Relaxed structures: CaMgTe4

In CaMgTe4, every Ca atom was replaced by Sr or Ba. Each began in the structure of CaMgTe4, and the atoms and the lattice relaxed within its symmetry.

BaMgTe4 (P21/c), held on the lattice of CaMgTe4, relaxed in PBE (VASP):
{"group": "P2_1/c", "cell": {"a": 7.385, "b": 7.32, "c": 7.34, "beta": 91.7}, "sites": [["Ba", "2d", 0.5, 0, 0.5], ["Mg", "2a", 0, 0, 0], ["Te", "4e", 0.0651, 0.6286, 0.8765], ["Te", "4e", 0.35, 0.0736, 0.9062]]}
